Crystal record: BaCaWO3F4 (Cc)

BaCaWO3F4 was derived from Ba2WO3F4 (Cc) by replacing 50% of the Ba by Ca in an ordered pattern.

Method
We optimised the atoms and lattice with plane-wave PBEsol in VASP, keeping the symmetry. We then ran the hybrid HSE06 (VASP) on the result.

Computing times, on virtual CPUs of a shared Intel Xeon server
Method | k-points | One run
PBEsol (VASP) | 3×3×4 | not given
r2SCAN (GPAW) | 3×3×4 | 6.8 min on 8 CPUs
TASK (VASP) | 3×3×4 | not given
CAM-B3LYP (VASP) | 2×2×2 | not given
HSE06 (VASP) | 2×2×2 | not given
One run is the wall time to compute the 20-atom cell from scratch, at fixed geometry with those k-points, plus any analysis of its bands, orbitals and charges, which differs between methods.

An atom moved by 0.9 Å as the cell relaxed, so its bonds may not be those that it was built with. The cell's proportions changed by 37% as it relaxed. Spin-orbit coupling is left out of the properties listed below, though the crystal holds W.

Structure
data_BaCaWO3F4
_symmetry_space_group_name_H-M 'Cc'
_symmetry_Int_Tables_number 9
_cell_length_a 9.643
_cell_length_b 10.112
_cell_length_c 7.371
_cell_angle_alpha 90
_cell_angle_beta 126.14
_cell_angle_gamma 90
loop_
_atom_site_label
_atom_site_fract_x
_atom_site_fract_y
_atom_site_fract_z
O1 0.0927 0.3893 0.3981
O2 0.2424 0.1407 0.6269
O3 0.3975 0.0575 0.4458
F1 0.4641 0.6575 0.1246
F2 0.2215 0.1234 0.0231
F3 0.3148 0.4112 0.1906
F4 0.0395 0.6425 0.2337
Ba1 0.382 0.6279 0.4079
Ca1 0.226 0.2505 0.2962
W1 0.404 0.0184 0.7134

Stability
At 0 K, the machine-learned potential PET-OMAD-S finds no imaginary vibration at the zone centre.

Properties
Method | Band gap (eV) | Formation energy (eV/atom) | Volume per atom (Å³)
PBEsol | 3.49 | −3.198 | 14.51
HSE06 | 4.98 | n/a | n/a

In PBEsol the gap is nearly direct; the valence edge is mainly O p and F p; the conduction edge is mainly W d. CAM-B3LYP typically makes a semiconductor's gap 2.5 eV too wide. The hybrid CAM-B3LYP in the program VASP disagrees on the band gap, giving 8.12 eV.